Relaxed structures: Co

The outermost plane of Co on both faces of a (001) film of Co was replaced by Fe, Ni or Rh. The film has 8 atoms in its cell. They relaxed, at the in-plane lattice that an earlier step gave it.

A (001) film of Co, about 14 Å thick, spin-polarized, relaxed in PBEsol:
8
Lattice="2.4538 0 0 0 2.4538 0 0 0 25.1439" pbc="T T F"
Co 1.227 1.227 6.572
Co 0 0 8.232
Co 1.227 1.227 9.986
Co 0 0 11.704
Co 1.227 1.227 13.44
Co 0 0 15.158
Co 1.227 1.227 16.912
Co 0 0 18.572

A (001) film of Co, about 14 Å thick, with Fe for the outermost Co, spin-polarized, relaxed in PBEsol:
8
Lattice="2.4538 0 0 0 2.4538 0 0 0 25.0006" pbc="T T F"
Fe 1.227 1.227 6.412
Co 0 0 8.191
Co 1.227 1.227 9.887
Co 0 0 11.645
Co 1.227 1.227 13.355
Co 0 0 15.114
Co 1.227 1.227 16.809
Fe 0 0 18.588

A (001) film of Co, about 14 Å thick, with Ni for the outermost Co, spin-polarized, relaxed in PBEsol:
8
Lattice="2.4538 0 0 0 2.4538 0 0 0 25.0006" pbc="T T F"
Ni 1.227 1.227 6.515
Co 0 0 8.165
Co 1.227 1.227 9.915
Co 0 0 11.628
Co 1.227 1.227 13.373
Co 0 0 15.085
Co 1.227 1.227 16.836
Ni 0 0 18.486

A (001) film of Co, about 14 Å thick, with Rh for the outermost Co, spin-polarized, relaxed in PBEsol:
8
Lattice="2.4538 0 0 0 2.4538 0 0 0 25.0006" pbc="T T F"
Rh 1.227 1.227 6.292
Co 0 0 8.174
Co 1.227 1.227 9.908
Co 0 0 11.632
Co 1.227 1.227 13.368
Co 0 0 15.093
Co 1.227 1.227 16.827
Rh 0 0 18.709
